Relaxed structures: NbNi3Ge2

In NbNi3Ge2, every Ni atom was replaced by Co or Pd. Each began in the structure of NbNi3Ge2, and the atoms and the lattice relaxed within its symmetry.

NbNi3Ge2 (P63/mmc), relaxed in AM05 (VASP):
{"group": "P6_3/mmc", "cell": {"a": 4.009, "c": 10.966}, "sites": [["Ge", "4f", "1/3", "2/3", 0.599], ["Nb", "2b", 0, 0, 0.25], ["Ni", "2a", 0, 0, 0], ["Ni", "4f", "1/3", "2/3", 0.1314]]}

NbNi3Ge2 (P63/mmc), relaxed in SOGGA (VASP):
{"group": "P6_3/mmc", "cell": {"a": 3.996, "c": 10.914}, "sites": [["Ge", "4f", "1/3", "2/3", 0.599], ["Nb", "2b", 0, 0, 0.25], ["Ni", "2a", 0, 0, 0], ["Ni", "4f", "1/3", "2/3", 0.1319]]}

NbCo3Ge2 (P63/mmc), spin-polarized, relaxed in PBEsol (GPAW):
{"group": "P6_3/mmc", "cell": {"a": 3.971, "c": 10.895}, "sites": [["Co", "2a", 0, 0, 0], ["Co", "4f", "1/3", "2/3", 0.1318], ["Ge", "4f", "1/3", "2/3", 0.5939], ["Nb", "2b", 0, 0, 0.25]]}

NbCo3Ge2 (P63/mmc), spin-polarized, relaxed in AM05 (VASP):
{"group": "P6_3/mmc", "cell": {"a": 3.968, "c": 10.893}, "sites": [["Co", "2a", 0, 0, 0], ["Co", "4f", "1/3", "2/3", 0.1314], ["Ge", "4f", "1/3", "2/3", 0.5936], ["Nb", "2b", 0, 0, 0.25]]}

NbCo3Ge2 (P63/mmc), spin-polarized, relaxed in SOGGA (VASP):
{"group": "P6_3/mmc", "cell": {"a": 3.955, "c": 10.842}, "sites": [["Co", "2a", 0, 0, 0], ["Co", "4f", "1/3", "2/3", 0.1316], ["Ge", "4f", "1/3", "2/3", 0.5938], ["Nb", "2b", 0, 0, 0.25]]}

NbPd3Ge2 (P63/mmc), unstable to distortion according to a learned potential, relaxed in PBEsol (GPAW):
{"group": "P6_3/mmc", "cell": {"a": 4.282, "c": 11.453}, "sites": [["Ge", "4f", "1/3", "2/3", 0.6208], ["Nb", "2b", 0, 0, 0.25], ["Pd", "2a", 0, 0, 0], ["Pd", "4f", "1/3", "2/3", 0.1195]]}

NbPd3Ge2 (P63/mmc), unstable to distortion according to a learned potential, relaxed in AM05 (VASP):
{"group": "P6_3/mmc", "cell": {"a": 4.274, "c": 11.484}, "sites": [["Ge", "4f", "1/3", "2/3", 0.6209], ["Nb", "2b", 0, 0, 0.25], ["Pd", "2a", 0, 0, 0], ["Pd", "4f", "1/3", "2/3", 0.1173]]}

NbPd3Ge2 (P63/mmc), unstable to distortion according to a learned potential, relaxed in SOGGA (VASP):
{"group": "P6_3/mmc", "cell": {"a": 4.27, "c": 11.375}, "sites": [["Ge", "4f", "1/3", "2/3", 0.6203], ["Nb", "2b", 0, 0, 0.25], ["Pd", "2a", 0, 0, 0], ["Pd", "4f", "1/3", "2/3", 0.1191]]}

NbPd3Ge2 (P63/mmc), held on the lattice of NbNi3Ge2, relaxed in r2SCAN (VASP):
{"group": "P6_3/mmc", "cell": {"a": 4.013, "c": 11.046}, "sites": [["Ge", "4f", "1/3", "2/3", 0.6265], ["Nb", "2b", 0, 0, 0.25], ["Pd", "2a", 0, 0, 0], ["Pd", "4f", "1/3", "2/3", 0.1124]]}

NbPd3Ge2 (P63/mmc), held on the lattice of NbNi3Ge2, relaxed in PBEsol (GPAW):
{"group": "P6_3/mmc", "cell": {"a": 4.008, "c": 10.965}, "sites": [["Ge", "4f", "1/3", "2/3", 0.6248], ["Nb", "2b", 0, 0, 0.25], ["Pd", "2a", 0, 0, 0], ["Pd", "4f", "1/3", "2/3", 0.1142]]}

NbPd3Ge2 (P63/mmc), held on the lattice of NbNi3Ge2, relaxed in AM05 (VASP):
{"group": "P6_3/mmc", "cell": {"a": 4.009, "c": 10.965}, "sites": [["Ge", "4f", "1/3", "2/3", 0.6243], ["Nb", "2b", 0, 0, 0.25], ["Pd", "2a", 0, 0, 0], ["Pd", "4f", "1/3", "2/3", 0.1132]]}

NbPd3Ge2 (P63/mmc), held on the lattice of NbNi3Ge2, relaxed in SOGGA (VASP):
{"group": "P6_3/mmc", "cell": {"a": 3.996, "c": 10.914}, "sites": [["Ge", "4f", "1/3", "2/3", 0.6247], ["Nb", "2b", 0, 0, 0.25], ["Pd", "2a", 0, 0, 0], ["Pd", "4f", "1/3", "2/3", 0.1137]]}
